Relaxed structures: ZrTi4N5

Films of ZrTi4N5 with (100) faces were cut to different thicknesses. Each has the bulk's composition, and bare surfaces. Indices refer to the conventional cell of the ordered crystal (C2/m). On the cubic axes of the simpler crystal in which Ti and Zr aren't told apart, (100) is of the type {211}. The in-plane lattice was held at the bulk's, and all atoms relaxed.

The (100) surface of ZrTi4N5 (C2/m), 4.4 Å film, relaxed in PBEsol:
10
Lattice="7.4277 0 0 0 3.0253 0 0 0 16.5653" pbc="T T F"
N 0.165 1.513 6.655
Ti 3.65 1.513 6.801
Ti 1.123 0 7.227
N 4.767 0 7.432
N 2.47 1.513 8.283
Zr 6.184 1.513 8.283
N 0.174 0 9.133
Ti 3.818 0 9.339
Ti 1.291 1.513 9.764
N 4.776 1.513 9.911

The (100) surface of ZrTi4N5 (C2/m), 8.8 Å film, relaxed in PBEsol:
20
Lattice="7.4277 0 0 0 3.0253 0 0 0 20.9415" pbc="T T F"
N 0.251 1.513 6.696
Ti 3.598 1.513 6.811
N 4.754 0 7.337
Ti 1.145 0 7.385
Zr 6.164 1.513 8.154
N 2.476 1.513 8.361
N 0.063 0 9.19
Ti 3.675 0 9.259
Ti 1.276 1.513 10.024
N 4.952 1.513 10.025
N 2.459 0 10.917
Ti 6.135 0 10.917
Ti 3.736 1.513 11.682
N 7.348 1.513 11.752
N 4.935 0 12.581
Zr 1.248 0 12.787
N 2.658 1.513 13.604
Ti 6.267 1.513 13.556
Ti 3.814 0 14.131
N 7.161 0 14.245

The (100) surface of ZrTi4N5 (C2/m), 13.1 Å film, relaxed in PBEsol:
30
Lattice="7.4277 0 0 0 3.0253 0 0 0 25.3177" pbc="T T F"
N 0.245 1.513 6.696
Ti 3.588 1.513 6.797
N 4.748 0 7.326
Ti 1.129 0 7.396
Zr 6.143 1.513 8.148
N 2.485 1.513 8.35
N 0.053 0 9.184
Ti 3.684 0 9.264
Ti 1.281 1.513 9.998
N 4.938 1.513 10.046
N 2.495 0 10.903
Ti 6.133 0 10.916
N 7.337 1.513 11.723
Ti 3.748 1.513 11.762
Zr 1.227 0 12.659
N 4.941 0 12.659
N 2.544 1.513 13.595
Ti 6.134 1.513 13.555
Ti 3.749 0 14.401
N 7.387 0 14.414
Ti 1.173 1.513 15.319
N 4.944 1.513 15.271
N 2.401 0 16.133
Ti 6.198 0 16.053
N 7.397 1.513 16.968
Zr 3.739 1.513 17.17
Ti 1.325 0 17.921
N 5.134 0 17.992
Ti 6.294 1.513 18.521
N 2.209 1.513 18.622

The (100) surface of ZrTi4N5 (C2/m), 17.5 Å film, relaxed in PBEsol:
40
Lattice="7.4277 0 0 0 3.0253 0 0 0 29.694" pbc="T T F"
N 0.243 1.513 6.692
Ti 3.588 1.513 6.793
N 4.748 0 7.323
Ti 1.127 0 7.393
Zr 6.141 1.513 8.145
N 2.482 1.513 8.347
N 0.051 0 9.182
Ti 3.682 0 9.256
Ti 1.284 1.513 9.992
N 4.932 1.513 10.046
N 2.492 0 10.903
Ti 6.139 0 10.917
N 7.336 1.513 11.719
Ti 3.745 1.513 11.767
N 4.955 0 12.647
Zr 1.216 0 12.66
N 2.537 1.513 13.588
Ti 6.133 1.513 13.562
Ti 3.754 0 14.367
N 7.374 0 14.438
Ti 1.171 1.513 15.327
N 4.978 1.513 15.256
N 2.387 0 16.106
Ti 6.219 0 16.132
Zr 3.709 1.513 17.034
N 7.397 1.513 17.047
Ti 1.18 0 17.927
N 5.016 0 17.975
N 2.432 1.513 18.791
Ti 6.213 1.513 18.777
N 7.42 0 19.648
Ti 3.64 0 19.702
Ti 1.243 1.513 20.438
N 4.874 1.513 20.512
N 2.443 0 21.347
Zr 6.211 0 21.549
Ti 3.798 1.513 22.301
N 0.176 1.513 22.371
Ti 1.337 0 22.901
N 4.681 0 23.002
